Relaxed structures: Sr2PdAg

Films of Sr2PdAg with (010) faces were cut to different thicknesses. Each has the bulk's composition, and bare surfaces. Indices refer to the conventional cell of the ordered crystal (P21/m). The in-plane lattice was held at the bulk's, and all atoms relaxed.

The (010) surface of Sr2PdAg (P21/m), 4.6 Å film, relaxed in r2SCAN:
8
Lattice="8.6376 -0.0017 0 -2.1776 5.8614 0 0 0 15.2985" pbc="T T F"
Sr 7.602 1.541 6.337
Sr 3.188 1.229 6.496
Ag 5.391 4.094 6.461
Pd 1.072 3.784 7.023
Pd 5.388 2.076 8.275
Ag 1.069 1.765 8.837
Sr 3.272 4.631 8.803
Sr -1.142 4.319 8.962

The (010) surface of Sr2PdAg (P21/m), 4.6 Å film, relaxed in PBEsol:
8
Lattice="8.4667 -0.0001 0 -2.1335 5.768 0 0 0 15.2985" pbc="T T F"
Sr 7.447 1.508 6.357
Sr 3.135 1.217 6.484
Ag 5.264 4.017 6.482
Pd 1.054 3.742 6.994
Pd 5.279 2.026 8.305
Ag 1.069 1.75 8.816
Sr 3.199 4.551 8.814
Sr -1.114 4.26 8.941

The (010) surface of Sr2PdAg (P21/m), 6.9 Å film, relaxed in r2SCAN:
12
Lattice="8.6376 -0.0017 0 -2.1776 5.8614 0 0 0 17.5971" pbc="T T F"
Sr 3.253 1.27 6.493
Sr 7.545 1.417 6.504
Ag 5.344 3.845 6.571
Pd 1.087 3.698 6.717
Ag 1.122 1.934 8.799
Pd 5.364 2.062 8.799
Sr -1.028 4.499 8.799
Sr 3.155 4.578 8.799
Pd 1.087 3.698 10.88
Ag 5.344 3.845 11.026
Sr 3.253 1.27 11.104
Sr 7.545 1.417 11.093

The (010) surface of Sr2PdAg (P21/m), 6.9 Å film, relaxed in PBEsol:
12
Lattice="8.4667 -0.0001 0 -2.1335 5.768 0 0 0 17.5971" pbc="T T F"
Sr 3.189 1.233 6.505
Sr 7.396 1.394 6.521
Ag 5.23 3.792 6.577
Pd 1.075 3.646 6.721
Ag 1.104 1.907 8.799
Pd 5.255 2.037 8.799
Sr -1.013 4.428 8.799
Sr 3.099 4.508 8.799
Pd 1.075 3.646 10.876
Ag 5.23 3.792 11.02
Sr 3.189 1.233 11.092
Sr 7.396 1.394 11.076

The (010) surface of Sr2PdAg (P21/m), 9.2 Å film, relaxed in r2SCAN:
16
Lattice="8.6376 -0.0017 0 -2.1776 5.8614 0 0 0 19.8956" pbc="T T F"
Sr 3.227 1.368 6.5
Sr 7.569 1.543 6.502
Ag 5.386 4.003 6.543
Pd 1.06 3.829 6.752
Pd 5.365 2.161 8.658
Sr 3.159 4.635 8.791
Ag 1.116 2.095 8.87
Sr -1.022 4.576 8.861
Sr 7.482 1.284 11.034
Ag 5.344 3.764 11.026
Sr 3.301 1.225 11.105
Pd 1.095 3.699 11.238
Pd 5.4 2.031 13.143
Ag 1.074 1.857 13.352
Sr -1.109 4.317 13.393
Sr 3.233 4.491 13.395

The (010) surface of Sr2PdAg (P21/m), 9.2 Å film, relaxed in PBEsol:
16
Lattice="8.4667 -0.0001 0 -2.1335 5.768 0 0 0 19.8956" pbc="T T F"
Sr 3.162 1.344 6.522
Sr 7.418 1.517 6.528
Ag 5.273 3.95 6.565
Pd 1.044 3.782 6.765
Pd 5.256 2.132 8.672
Sr 3.101 4.571 8.805
Ag 1.096 2.066 8.873
Sr -1.006 4.506 8.868
Sr 7.34 1.262 11.028
Ag 5.237 3.702 11.022
Sr 3.233 1.197 11.091
Pd 1.078 3.636 11.223
Pd 5.289 1.986 13.13
Ag 1.061 1.817 13.331
Sr -1.085 4.25 13.368
Sr 3.171 4.424 13.374
